Relaxed structures: ZrP2O6F2

Biaxial strain was applied to ZrP2O6F2 in the (0001) plane. Positive strain is tensile. Indices refer to the conventional cell of the ordered crystal (P-3m1). The atoms and the rest of the lattice relaxed, so that the only stress is the imposed one.

ZrP2O6F2 (P-3m1), relaxed in HSE06+D3(BJ) (our DFT code):
{"group": "P-3m1", "cell": {"a": 5.442, "c": 5.869}, "sites": [["F", "2d", "1/3", "2/3", 0.4688], ["O", "6i", 0.1796, 0.3591, 0.8001], ["P", "2d", "1/3", "2/3", 0.7313], ["Zr", "1a", 0, 0, 0]]}

ZrP2O6F2 (P-3m1), relaxed in LDA (CP2K):
{"group": "P-3m1", "cell": {"a": 5.43, "c": 5.604}, "sites": [["F", "2d", "1/3", "2/3", 0.4432], ["O", "6i", 0.1786, 0.3572, 0.7915], ["P", "2d", "1/3", "2/3", 0.72], ["Zr", "1a", 0, 0, 0]]}

ZrP2O6F2 (P-3m1), +1% biaxial strain in the (0001) plane, relaxed in r2SCAN+D3(BJ) (our DFT code) (doubtful):
{"group": "P-3m1", "cell": {"a": 5.515, "c": 5.683}, "sites": [["F", "2d", "1/3", "2/3", 0.4547], ["O", "6i", 0.1807, 0.3614, 0.797], ["P", "2d", "1/3", "2/3", 0.7272], ["Zr", "1a", 0, 0, 0]]}

ZrP2O6F2 (P-3m1), +1% biaxial strain in the (0001) plane, relaxed in rVV10 (our DFT code):
{"group": "P-3m1", "cell": {"a": 5.571, "c": 5.671}, "sites": [["F", "2d", "1/3", "2/3", 0.4461], ["O", "6i", 0.1803, 0.3606, 0.7944], ["P", "2d", "1/3", "2/3", 0.7244], ["Zr", "1a", 0, 0, 0]]}

ZrP2O6F2 (P-3m1), +1% biaxial strain in the (0001) plane, relaxed in HSE06+D3(BJ) (our DFT code):
{"group": "P-3m1", "cell": {"a": 5.496, "c": 5.751}, "sites": [["F", "2d", "1/3", "2/3", 0.4632], ["O", "6i", 0.1806, 0.3613, 0.8005], ["P", "2d", "1/3", "2/3", 0.7314], ["Zr", "1a", 0, 0, 0]]}

ZrP2O6F2 (P-3m1), +1% biaxial strain in the (0001) plane, relaxed in LDA (CP2K):
{"group": "P-3m1", "cell": {"a": 5.485, "c": 5.46}, "sites": [["F", "2d", "1/3", "2/3", 0.4345], ["O", "6i", 0.1797, 0.3594, 0.791], ["P", "2d", "1/3", "2/3", 0.7186], ["Zr", "1a", 0, 0, 0]]}

ZrP2O6F2 (P-3m1), +2% biaxial strain in the (0001) plane, relaxed in r2SCAN+D3(BJ) (our DFT code) (doubtful):
{"group": "P-3m1", "cell": {"a": 5.569, "c": 5.551}, "sites": [["F", "2d", "1/3", "2/3", 0.4472], ["O", "6i", 0.1818, 0.3635, 0.7968], ["P", "2d", "1/3", "2/3", 0.7264], ["Zr", "1a", 0, 0, 0]]}

ZrP2O6F2 (P-3m1), +2% biaxial strain in the (0001) plane, relaxed in rVV10 (our DFT code):
{"group": "P-3m1", "cell": {"a": 5.627, "c": 5.538}, "sites": [["F", "2d", "1/3", "2/3", 0.4384], ["O", "6i", 0.1813, 0.3627, 0.7941], ["P", "2d", "1/3", "2/3", 0.7235], ["Zr", "1a", 0, 0, 0]]}

ZrP2O6F2 (P-3m1), +2% biaxial strain in the (0001) plane, relaxed in HSE06+D3(BJ) (our DFT code):
{"group": "P-3m1", "cell": {"a": 5.55, "c": 5.633}, "sites": [["F", "2d", "1/3", "2/3", 0.4573], ["O", "6i", 0.1817, 0.3634, 0.8009], ["P", "2d", "1/3", "2/3", 0.7313], ["Zr", "1a", 0, 0, 0]]}

ZrP2O6F2 (P-3m1), +2% biaxial strain in the (0001) plane, relaxed in LDA (CP2K):
{"group": "P-3m1", "cell": {"a": 5.539, "c": 5.319}, "sites": [["F", "2d", "1/3", "2/3", 0.4253], ["O", "6i", 0.1807, 0.3615, 0.7904], ["P", "2d", "1/3", "2/3", 0.7172], ["Zr", "1a", 0, 0, 0]]}

ZrP2O6F2 (P-3m1), +3% biaxial strain in the (0001) plane, relaxed in r2SCAN+D3(BJ) (our DFT code) (doubtful):
{"group": "P-3m1", "cell": {"a": 5.624, "c": 5.414}, "sites": [["F", "2d", "1/3", "2/3", 0.4388], ["O", "6i", 0.1828, 0.3656, 0.7963], ["P", "2d", "1/3", "2/3", 0.7253], ["Zr", "1a", 0, 0, 0]]}

ZrP2O6F2 (P-3m1), +3% biaxial strain in the (0001) plane, relaxed in rVV10 (our DFT code):
{"group": "P-3m1", "cell": {"a": 5.682, "c": 5.405}, "sites": [["F", "2d", "1/3", "2/3", 0.43], ["O", "6i", 0.1824, 0.3647, 0.7936], ["P", "2d", "1/3", "2/3", 0.7224], ["Zr", "1a", 0, 0, 0]]}

ZrP2O6F2 (P-3m1), +3% biaxial strain in the (0001) plane, relaxed in HSE06+D3(BJ) (our DFT code):
{"group": "P-3m1", "cell": {"a": 5.605, "c": 5.512}, "sites": [["F", "2d", "1/3", "2/3", 0.4509], ["O", "6i", 0.1827, 0.3654, 0.8011], ["P", "2d", "1/3", "2/3", 0.731], ["Zr", "1a", 0, 0, 0]]}

ZrP2O6F2 (P-3m1), +3% biaxial strain in the (0001) plane, relaxed in LDA (CP2K):
{"group": "P-3m1", "cell": {"a": 5.593, "c": 5.18}, "sites": [["F", "2d", "1/3", "2/3", 0.4158], ["O", "6i", 0.1818, 0.3635, 0.7897], ["P", "2d", "1/3", "2/3", 0.7158], ["Zr", "1a", 0, 0, 0]]}

ZrP2O6F2 (P-3m1), +3% biaxial strain in the (0001) plane, other dimensions held, relaxed in r2SCAN+D3(BJ) (our DFT code) (doubtful):
{"group": "P-3m1", "cell": {"a": 5.624, "c": 5.808}, "sites": [["F", "2d", "1/3", "2/3", 0.475], ["O", "6i", 0.1828, 0.3655, 0.809], ["P", "2d", "1/3", "2/3", 0.7419], ["Zr", "1a", 0, 0, 0]]}

ZrP2O6F2 (P-3m1), +3% biaxial strain in the (0001) plane, other dimensions held, relaxed in rVV10 (our DFT code):
{"group": "P-3m1", "cell": {"a": 5.682, "c": 5.798}, "sites": [["F", "2d", "1/3", "2/3", 0.4665], ["O", "6i", 0.1823, 0.3647, 0.8064], ["P", "2d", "1/3", "2/3", 0.739], ["Zr", "1a", 0, 0, 0]]}

ZrP2O6F2 (P-3m1), +3% biaxial strain in the (0001) plane, other dimensions held, relaxed in HSE06+D3(BJ) (our DFT code):
{"group": "P-3m1", "cell": {"a": 5.605, "c": 5.868}, "sites": [["F", "2d", "1/3", "2/3", 0.4823], ["O", "6i", 0.1827, 0.3654, 0.812], ["P", "2d", "1/3", "2/3", 0.7454], ["Zr", "1a", 0, 0, 0]]}

ZrP2O6F2 (P-3m1), +3% biaxial strain in the (0001) plane, other dimensions held, relaxed in LDA (CP2K):
{"group": "P-3m1", "cell": {"a": 5.593, "c": 5.599}, "sites": [["F", "2d", "1/3", "2/3", 0.4576], ["O", "6i", 0.1818, 0.3635, 0.8044], ["P", "2d", "1/3", "2/3", 0.735], ["Zr", "1a", 0, 0, 0]]}
